Relaxed structures from a DFT study of interstitial Na in As2Se3 (P21/c)

They can include metastable forms and reference structures, such as a clean host or a free molecule. Learned potentials proposed many of the starting structures, and made any amorphous part.

A periodic cell (As24NaSe36, charge -1), relaxed in r2SCAN+rVV10:
61
Lattice="0 9.9959 0 0.1042 0 12.0943 12.9675 0 0.0064" pbc="T T T"
As 3.686 6.793 0.136
As 8.018 6.821 0.142
As 12.394 6.839 0.156
Se 4.34 8.837 1.195
Se 0.066 8.887 1.215
Se 8.718 8.879 1.164
Se 10.577 2.096 1.436
Se 2.057 2.057 1.474
Se 6.356 2.119 1.462
Se 6.51 5.89 1.848
Se 2.172 5.962 1.865
Se 10.853 5.981 1.863
As 10.335 8.149 2.788
As 5.872 7.993 2.861
As 1.641 8.079 2.888
As 9.133 3.068 3.142
As 4.885 3.195 3.089
As 0.705 3.078 3.223
Se 8.545 0.929 4.117
Se 13.001 0.958 4.203
Se 4.553 0.757 4.463
Se 4.482 6.998 4.585
Se 0.238 7.082 4.616
Se 8.83 7.349 4.551
Se 6.374 3.841 4.81
Se 10.824 3.813 4.754
Se 2.309 3.758 4.871
As 6.917 1.618 5.806
As 11.475 1.799 5.9
As 2.929 1.663 5.965
As 5.801 8.425 6.122
Na 8.66 5.084 6.16
As 1.717 8.273 6.193
As 10.242 8.485 6.22
Se 11.016 6.393 7.174
Se 2.289 6.202 7.271
Se 6.387 6.196 7.382
Se 8.581 2.692 7.463
Se 4.262 3.011 7.546
Se 12.849 3.047 7.498
Se 4.332 9.149 7.864
Se 8.612 9.138 7.853
Se 0.221 9.18 7.921
As 8.028 6.97 8.912
As 12.543 7.086 8.93
As 3.847 6.976 8.952
As 7.093 1.986 9.218
As 11.454 2.032 9.246
As 2.837 2.052 9.275
Se 6.578 4.166 10.129
Se 10.864 4.151 10.226
Se 2.218 4.177 10.255
Se 2.405 8.04 10.643
Se 11.11 8.071 10.633
Se 6.714 8.033 10.655
Se 8.688 1.224 10.882
Se 13.022 1.26 10.926
Se 4.388 1.301 10.953
As 9.283 3.302 11.895
As 0.738 3.288 11.98
As 5.123 3.364 11.976

A periodic cell (As24NaSe36, charge +1), relaxed in HSE06:
61
Lattice="0 9.9959 0 0.1042 0 12.0943 12.9675 0 0.0064" pbc="T T T"
Na 2.189 0.019 0.056
As 8.136 6.752 0.24
As 3.854 6.617 0.311
As 12.399 6.769 0.26
Se 4.575 8.713 1.194
Se 8.76 8.811 1.251
Se 12.969 8.8 1.382
Se 6.275 2.066 1.494
Se 10.607 2.112 1.497
Se 1.936 2.413 1.494
Se 6.657 5.926 1.984
Se 2.26 5.96 2.008
Se 10.879 5.953 1.956
As 6.08 8.039 2.964
As 1.678 8.072 2.979
As 10.285 8.061 2.956
As 4.898 3.082 3.224
As 9.198 3.08 3.219
As 0.448 3.166 3.275
Se 4.249 0.979 4.172
Se 8.627 0.967 4.199
Se 12.924 1.002 4.185
Se 0.333 7.089 4.712
Se 4.652 7.071 4.663
Se 8.914 7.054 4.68
Se 6.444 3.801 4.915
Se 10.749 3.825 4.909
Se 2.068 3.851 4.911
As 2.723 1.772 5.869
As 7.128 1.755 5.924
As 11.4 1.765 5.914
As 1.753 8.257 6.325
As 6.045 8.255 6.284
As 10.317 8.263 6.274
Se 2.409 6.176 7.279
Se 6.688 6.194 7.292
Se 11.007 6.22 7.285
Se 4.144 2.94 7.48
Se 8.532 2.961 7.519
Se 12.79 2.953 7.535
Se 0.223 9.045 8.02
Se 4.525 9.028 8.012
Se 8.817 9.046 8
As 4.026 6.867 8.915
As 8.244 6.933 8.979
As 12.551 6.94 8.977
As 2.797 1.961 9.215
As 7.163 1.958 9.246
As 11.365 1.983 9.237
Se 2.211 4.073 10.184
Se 6.573 4.067 10.244
Se 10.781 4.094 10.214
Se 2.541 7.626 10.696
Se 6.838 7.902 10.703
Se 11.167 7.955 10.704
Se 4.473 1.229 10.817
Se 8.688 1.2 10.95
Se 12.875 1.312 11.005
As 5.049 3.259 11.939
As 0.616 3.414 11.879
As 9.307 3.262 11.96

A periodic cell (As24NaSe36, charge -1), relaxed in HSE06:
61
Lattice="0 9.9959 0 0.1042 0 12.0943 12.9675 0 0.0064" pbc="T T T"
As 7.995 6.707 0.131
As 12.298 6.808 0.147
As 3.585 6.939 0.119
Na 3.704 4.087 0.966
Se 8.623 8.77 1.171
Se 4.303 8.899 1.23
Se 12.852 8.89 1.171
Se 1.814 1.924 1.437
Se 10.711 2.017 1.453
Se 6.522 1.544 1.567
Se 6.404 5.912 1.803
Se 1.999 6.146 1.817
Se 10.819 5.939 1.862
As 5.886 8.006 2.841
As 10.173 8.038 2.85
As 1.454 8.23 2.87
As 5.131 2.715 3.169
As 0.545 3.012 3.22
As 9.284 2.987 3.151
Se 8.8 0.896 4.216
Se 12.938 0.963 4.295
Se 4.319 0.799 4.355
Se 4.492 7.025 4.556
Se 0.159 7.143 4.594
Se 8.802 7.052 4.574
Se 2.261 3.806 4.733
Se 10.849 3.883 4.745
Se 6.558 3.688 4.807
As 2.791 1.828 5.942
As 11.34 1.898 5.94
As 7.332 1.741 5.995
As 5.929 8.209 6.158
As 1.59 8.276 6.209
As 10.155 8.293 6.196
Se 6.486 6.146 7.224
Se 2.24 6.204 7.188
Se 10.84 6.222 7.202
Se 8.701 3.014 7.418
Se 12.797 3.083 7.48
Se 4.17 2.969 7.59
Se 8.607 9.097 7.811
Se 4.436 9.044 7.871
Se 13.026 9.059 7.917
As 8.101 6.84 8.858
As 3.795 6.948 8.865
As 12.389 6.945 8.875
As 11.372 2.057 9.169
As 2.693 1.996 9.27
As 7.096 2.343 9.537
Se 7.019 4.611 10.178
Se 10.934 4.14 10.267
Se 2.205 4.08 10.383
Se 2.3 7.936 10.531
Se 6.773 7.925 10.602
Se 10.997 7.944 10.602
Se 12.942 1.192 10.804
Se 8.862 1.287 10.83
Se 3.974 0.832 10.899
As 5.584 2.491 11.683
As 0.548 3.183 11.938
As 9.419 3.264 11.972

A periodic cell (As24NaSe36, charge +1), relaxed in DD-RSH-CAM:
61
Lattice="0 9.9959 0 0.1042 0 12.0943 12.9675 0 0.0064" pbc="T T T"
Na 2.189 0.019 0.056
As 8.136 6.755 0.242
As 3.853 6.62 0.312
As 12.399 6.772 0.261
Se 4.574 8.715 1.195
Se 8.76 8.813 1.252
Se 12.971 8.802 1.382
Se 6.274 2.064 1.493
Se 10.606 2.111 1.496
Se 1.935 2.409 1.492
Se 6.657 5.928 1.985
Se 2.261 5.961 2.009
Se 10.879 5.955 1.956
As 6.078 8.041 2.964
As 1.677 8.072 2.98
As 10.285 8.062 2.956
As 4.899 3.082 3.224
As 9.199 3.081 3.218
As 0.45 3.166 3.274
Se 4.248 0.98 4.171
Se 8.626 0.969 4.199
Se 12.924 1.004 4.185
Se 0.334 7.088 4.713
Se 4.653 7.07 4.664
Se 8.916 7.053 4.68
Se 6.444 3.802 4.914
Se 10.749 3.826 4.907
Se 2.068 3.852 4.91
As 2.722 1.774 5.867
As 7.127 1.757 5.923
As 11.4 1.767 5.913
As 1.754 8.254 6.326
As 6.045 8.254 6.284
As 10.317 8.261 6.275
Se 2.409 6.174 7.28
Se 6.687 6.194 7.293
Se 11.007 6.219 7.286
Se 4.143 2.942 7.479
Se 8.53 2.962 7.519
Se 12.789 2.954 7.534
Se 0.224 9.043 8.021
Se 4.525 9.027 8.012
Se 8.817 9.044 8
As 4.024 6.867 8.917
As 8.243 6.932 8.98
As 12.55 6.94 8.978
As 2.798 1.962 9.214
As 7.163 1.957 9.246
As 11.367 1.981 9.236
Se 2.211 4.072 10.183
Se 6.573 4.065 10.244
Se 10.782 4.092 10.214
Se 2.541 7.63 10.698
Se 6.839 7.904 10.704
Se 11.169 7.956 10.705
Se 4.471 1.227 10.817
Se 8.688 1.199 10.948
Se 12.876 1.31 11.004
As 5.048 3.256 11.938
As 0.616 3.412 11.878
As 9.307 3.259 11.959

A periodic cell (As24NaSe36, charge -1), relaxed in DD-RSH-CAM:
61
Lattice="0 9.9959 0 0.1042 0 12.0943 12.9675 0 0.0064" pbc="T T T"
As 7.994 6.708 0.132
As 12.299 6.809 0.149
As 3.584 6.939 0.119
Na 3.703 4.088 0.968
Se 8.622 8.771 1.171
Se 4.303 8.899 1.23
Se 12.852 8.891 1.173
Se 1.816 1.926 1.436
Se 10.71 2.015 1.452
Se 6.521 1.544 1.567
Se 6.404 5.914 1.804
Se 2 6.147 1.817
Se 10.82 5.941 1.863
As 5.884 8.007 2.842
As 10.171 8.039 2.85
As 1.452 8.23 2.87
As 5.131 2.715 3.168
As 0.547 3.012 3.218
As 9.286 2.988 3.15
Se 8.801 0.898 4.218
Se 12.939 0.965 4.295
Se 4.318 0.801 4.356
Se 4.492 7.024 4.556
Se 0.159 7.142 4.594
Se 8.803 7.052 4.574
Se 2.261 3.808 4.732
Se 10.85 3.884 4.745
Se 6.558 3.69 4.805
As 2.79 1.83 5.941
As 11.342 1.9 5.939
As 7.332 1.743 5.994
As 5.929 8.207 6.159
As 1.59 8.274 6.21
As 10.154 8.29 6.197
Se 6.486 6.144 7.224
Se 2.24 6.203 7.188
Se 10.84 6.221 7.203
Se 8.699 3.016 7.418
Se 12.796 3.086 7.48
Se 4.168 2.971 7.59
Se 8.605 9.095 7.81
Se 4.436 9.041 7.871
Se 13.026 9.057 7.918
As 8.1 6.838 8.858
As 3.794 6.946 8.865
As 12.388 6.944 8.876
As 11.373 2.056 9.168
As 2.695 1.996 9.27
As 7.095 2.344 9.536
Se 7.019 4.611 10.179
Se 10.935 4.138 10.267
Se 2.206 4.078 10.385
Se 2.303 7.937 10.532
Se 6.774 7.924 10.601
Se 10.999 7.944 10.603
Se 12.943 1.191 10.802
Se 8.862 1.288 10.827
Se 3.977 0.832 10.897
As 5.583 2.492 11.685
As 0.548 3.181 11.936
As 9.419 3.262 11.971
